Relaxed structures: Mg3BN3

In Mg3BN3, every B atom was replaced by Al, P, Ga or In. Each began in the structure of Mg3BN3, and the atoms and the lattice relaxed within its symmetry.

Mg3BN3 (P63/mmc), relaxed in PBEsol (VASP):
{"group": "P6_3/mmc", "cell": {"a": 3.533, "c": 16.04}, "sites": [["B", "2a", 0, 0, 0], ["Mg", "2b", 0, 0, 0.25], ["Mg", "4f", "1/3", "2/3", 0.1227], ["N", "2c", "1/3", "2/3", 0.25], ["N", "4e", 0, 0, 0.0839]]}

Mg3BN3 (P63/mmc), relaxed in OFR2 (VASP):
{"group": "P6_3/mmc", "cell": {"a": 3.523, "c": 16.008}, "sites": [["B", "2a", 0, 0, 0], ["Mg", "2b", 0, 0, 0.25], ["Mg", "4f", "1/3", "2/3", 0.1228], ["N", "2c", "1/3", "2/3", 0.25], ["N", "4e", 0, 0, 0.0845]]}

Mg3BN3 (P63/mmc), relaxed in optB88-vdW (SIESTA):
{"group": "P6_3/mmc", "cell": {"a": 3.566, "c": 16.21}, "sites": [["B", "2a", 0, 0, 0], ["Mg", "2b", 0, 0, 0.25], ["Mg", "4f", "1/3", "2/3", 0.1224], ["N", "2c", "1/3", "2/3", 0.25], ["N", "4e", 0, 0, 0.0842]]}

Mg3AlN3 (P63/mmc), unstable to distortion according to a learned potential, relaxed in r2SCAN (VASP):
{"group": "P6_3/mmc", "cell": {"a": 3.55, "c": 17.543}, "sites": [["Al", "2a", 0, 0, 0], ["Mg", "2b", 0, 0, 0.25], ["Mg", "4f", "1/3", "2/3", 0.1338], ["N", "2c", "1/3", "2/3", 0.25], ["N", "4e", 0, 0, 0.0991]]}

Mg3PN3 (P63/mmc), unstable to distortion according to a learned potential, relaxed in OFR2 (VASP):
{"group": "P6_3/mmc", "cell": {"a": 3.516, "c": 16.911}, "sites": [["Mg", "2b", 0, 0, 0.25], ["Mg", "4f", "1/3", "2/3", 0.1288], ["N", "2c", "1/3", "2/3", 0.25], ["N", "4e", 0, 0, 0.0977], ["P", "2a", 0, 0, 0]]}

Mg3PN3 (P63/mmc), unstable to distortion according to a learned potential, relaxed in HSE06 (VASP):
{"group": "P6_3/mmc", "cell": {"a": 3.507, "c": 16.967}, "sites": [["Mg", "2b", 0, 0, 0.25], ["Mg", "4f", "1/3", "2/3", 0.129], ["N", "2c", "1/3", "2/3", 0.25], ["N", "4e", 0, 0, 0.0951], ["P", "2a", 0, 0, 0]]}

Mg3GaN3 (P63/mmc), relaxed in r2SCAN (VASP):
{"group": "P6_3/mmc", "cell": {"a": 3.556, "c": 17.616}, "sites": [["Ga", "2a", 0, 0, 0], ["Mg", "2b", 0, 0, 0.25], ["Mg", "4f", "1/3", "2/3", 0.1342], ["N", "2c", "1/3", "2/3", 0.25], ["N", "4e", 0, 0, 0.1]]}

Mg3GaN3 (P63/mmc), relaxed in OFR2 (VASP):
{"group": "P6_3/mmc", "cell": {"a": 3.551, "c": 17.567}, "sites": [["Ga", "2a", 0, 0, 0], ["Mg", "2b", 0, 0, 0.25], ["Mg", "4f", "1/3", "2/3", 0.1338], ["N", "2c", "1/3", "2/3", 0.25], ["N", "4e", 0, 0, 0.1003]]}

Mg3GaN3 (P63/mmc), relaxed in HSE06 (VASP):
{"group": "P6_3/mmc", "cell": {"a": 3.555, "c": 17.676}, "sites": [["Ga", "2a", 0, 0, 0], ["Mg", "2b", 0, 0, 0.25], ["Mg", "4f", "1/3", "2/3", 0.1346], ["N", "2c", "1/3", "2/3", 0.25], ["N", "4e", 0, 0, 0.099]]}

Mg3InN3 (P63/mmc), relaxed in r2SCAN (VASP):
{"group": "P6_3/mmc", "cell": {"a": 3.574, "c": 18.383}, "sites": [["In", "2a", 0, 0, 0], ["Mg", "2b", 0, 0, 0.25], ["Mg", "4f", "1/3", "2/3", 0.139], ["N", "2c", "1/3", "2/3", 0.25], ["N", "4e", 0, 0, 0.1079]]}

Mg3InN3 (P63/mmc), relaxed in OFR2 (VASP):
{"group": "P6_3/mmc", "cell": {"a": 3.57, "c": 18.306}, "sites": [["In", "2a", 0, 0, 0], ["Mg", "2b", 0, 0, 0.25], ["Mg", "4f", "1/3", "2/3", 0.1384], ["N", "2c", "1/3", "2/3", 0.25], ["N", "4e", 0, 0, 0.1085]]}

Mg3InN3 (P63/mmc), relaxed in HSE06 (VASP):
{"group": "P6_3/mmc", "cell": {"a": 3.575, "c": 18.443}, "sites": [["In", "2a", 0, 0, 0], ["Mg", "2b", 0, 0, 0.25], ["Mg", "4f", "1/3", "2/3", 0.1394], ["N", "2c", "1/3", "2/3", 0.25], ["N", "4e", 0, 0, 0.1065]]}

Mg3InN3 (P63/mmc), relaxed in optB88-vdW (SIESTA):
{"group": "P6_3/mmc", "cell": {"a": 3.621, "c": 18.648}, "sites": [["In", "2a", 0, 0, 0], ["Mg", "2b", 0, 0, 0.25], ["Mg", "4f", "1/3", "2/3", 0.1384], ["N", "2c", "1/3", "2/3", 0.25], ["N", "4e", 0, 0, 0.1087]]}

Mg3PN3 (P63/mmc), held on the lattice of Mg3BN3, relaxed in PBEsol (VASP):
{"group": "P6_3/mmc", "cell": {"a": 3.533, "c": 16.04}, "sites": [["Mg", "2b", 0, 0, 0.25], ["Mg", "4f", "1/3", "2/3", 0.126], ["N", "2c", "1/3", "2/3", 0.25], ["N", "4e", 0, 0, 0.1011], ["P", "2a", 0, 0, 0]]}

Mg3PN3 (P63/mmc), held on the lattice of Mg3BN3, relaxed in r2SCAN (VASP):
{"group": "P6_3/mmc", "cell": {"a": 3.528, "c": 16.011}, "sites": [["Mg", "2b", 0, 0, 0.25], ["Mg", "4f", "1/3", "2/3", 0.1263], ["N", "2c", "1/3", "2/3", 0.25], ["N", "4e", 0, 0, 0.1005], ["P", "2a", 0, 0, 0]]}

Mg3PN3 (P63/mmc), held on the lattice of Mg3BN3, relaxed in OFR2 (VASP):
{"group": "P6_3/mmc", "cell": {"a": 3.523, "c": 16.008}, "sites": [["Mg", "2b", 0, 0, 0.25], ["Mg", "4f", "1/3", "2/3", 0.126], ["N", "2c", "1/3", "2/3", 0.25], ["N", "4e", 0, 0, 0.102], ["P", "2a", 0, 0, 0]]}

Mg3PN3 (P63/mmc), held on the lattice of Mg3BN3, relaxed in HSE06 (VASP):
{"group": "P6_3/mmc", "cell": {"a": 3.529, "c": 16.027}, "sites": [["Mg", "2b", 0, 0, 0.25], ["Mg", "4f", "1/3", "2/3", 0.1269], ["N", "2c", "1/3", "2/3", 0.25], ["N", "4e", 0, 0, 0.0995], ["P", "2a", 0, 0, 0]]}
